Ca4ScFe (Pnma)

The starting structure is that of Ca5Rh (Pnma), with Rh replaced by Fe, and the Ca on one of its sites replaced by Sc.

Method
VASP relaxed the atoms and the lattice in PBE, with PBE PAW potentials (Ca_pv, Sc_sv, Fe_pv), a 520 eV cutoff, Gaussian smearing of 0.1 eV and 4×2×4 k-points along the computed cell's own vectors. The spins are collinear and spin–orbit coupling is left out, so no moment has an orbital part. An atom's moment is the part within a sphere round it, so the atoms' moments needn't add up to the cell's. In a test, such moments on V to Ni lay typically 0.2 to 0.4 μB from measured ordered moments. In a test, a search of spin orders like the one below ended with antiparallel spins for three in four known antiferromagnets, and with parallel ones for seven in eight ferromagnets.

Computing times, on virtual CPUs of a shared server
Method | k-points | Work | Runs | Total CPU time
PBE (VASP) | 4×2×4 | 1 cell of 24 atoms, relaxed | 4 | 13 h
A total includes any relaxation, mostly from another method's geometry, and further runs for band edges, spin states, other properties or references, whose cells and meshes can differ.

The PBE formation energy is against the pure elements, each relaxed by the same method, and has no fitted corrections. In a test on known compounds, such values lay typically 0.05 eV per atom from measured enthalpies, and over 0.18 in one case of ten.

Structure
The crystal is orthorhombic, Pnma (No. 62), with a = 7.253 Å, b = 16.214 Å, c = 6.504 Å. These and the sites are of the conventional cell, and the computed one has 24 atoms.

Element | Site | Position | Spin moment in PBE (μB)
Ca | 8d | 0.3127, 0.0661, 0.3304 | −0.03
Ca | 8d | 0.0340, 0.6482, 0.3187 | −0.04
Sc | 4c | 0.0823, 1/4, 0.1909 | −0.25
Fe | 4c | 0.2703, 1/4, 0.4814 | 1.11

Results
Net spin moment of the 24-atom cell: PBE gives 2.01 μB
Formation energy: PBE gives 0.149 eV/atom
Volume: PBE gives 31.87 Å³ per atom

In PBE the state given has parallel spins, and no gap or one of under 0.1 eV. Its spins started with sizes of 3 μB on Fe. The crystal was first relaxed from a start with parallel spins, and two other patterns of signs were then tried at that geometry. The first state is the one given. The nearest other had antiparallel spins that cancel, and lay 4 meV per atom of Fe above it. So small a difference leaves the true order open. The relaxation kept the symmetry of the atoms and their starting spins. Any distortions of under 0.02 Å were then averaged out.

As the formation energy is positive, the crystal is unstable against its elements in this method.